Computed properties of TaNbMn2Ru4 (R-3m)

The starting structure is that of NbMnRu2 (Fm-3m), with half of the Nb replaced by Ta in one ordered arrangement.

PBE: plane-wave DFT (VASP), gave the structure
MACE-MPA-0: machine-learned potential, relaxed for itself

Computing times, on virtual CPUs of a shared server
Method | k-points | One run
PBE (VASP) | 10×10×10 | 3.4 min on 8 CPUs
MACE-MPA-0 | n/a | under 1 s on 1 CPU
One run is the wall time to compute the 8-atom cell from scratch, at fixed geometry with those k-points, plus any analysis of its bands, orbitals and charges, which differs between methods.

The density of states is a broadened average over interpolated bands, and can be 20% or more from the value at the Fermi level itself. The formation energy's elemental references include antiferromagnetic fcc Mn. The spins were started parallel, and another order may lie lower. The k-mesh alone can make changes of about 3% in the density of states, so its trend here is hardly resolved.

data_TaNbMn2Ru4
_symmetry_space_group_name_H-M 'R-3m'
_symmetry_Int_Tables_number 166
_cell_length_a 4.38
_cell_length_b 4.38
_cell_length_c 21.458
_cell_angle_alpha 90
_cell_angle_beta 90
_cell_angle_gamma 120
loop_
_atom_site_label
_atom_site_fract_x
_atom_site_fract_y
_atom_site_fract_z
Mn1 0 0 0.2499
Nb1 0 0 0.5
Ru1 0 0 0.3749
Ru2 0 0 0.1249
Ta1 0 0 0

Property | Method and value
Formation energy (eV/atom) | PBE gives −0.208, MACE-MPA-0 gives −0.253
Spin moment per atom (μB) | PBE gives 1.02
Volume per atom (Å³) | PBE gives 14.86, MACE-MPA-0 gives 14.97
Bulk modulus (GPa) | MACE-MPA-0 gives 238
Density of states at E_F (states/eV per atom) | PBE gives 0.75

It has no band gap in PBE, and the states at the Fermi level are mainly Ru d and Mn d.

At 0 K, MACE-MPA-0 finds no imaginary vibration in a supercell of 32 atoms.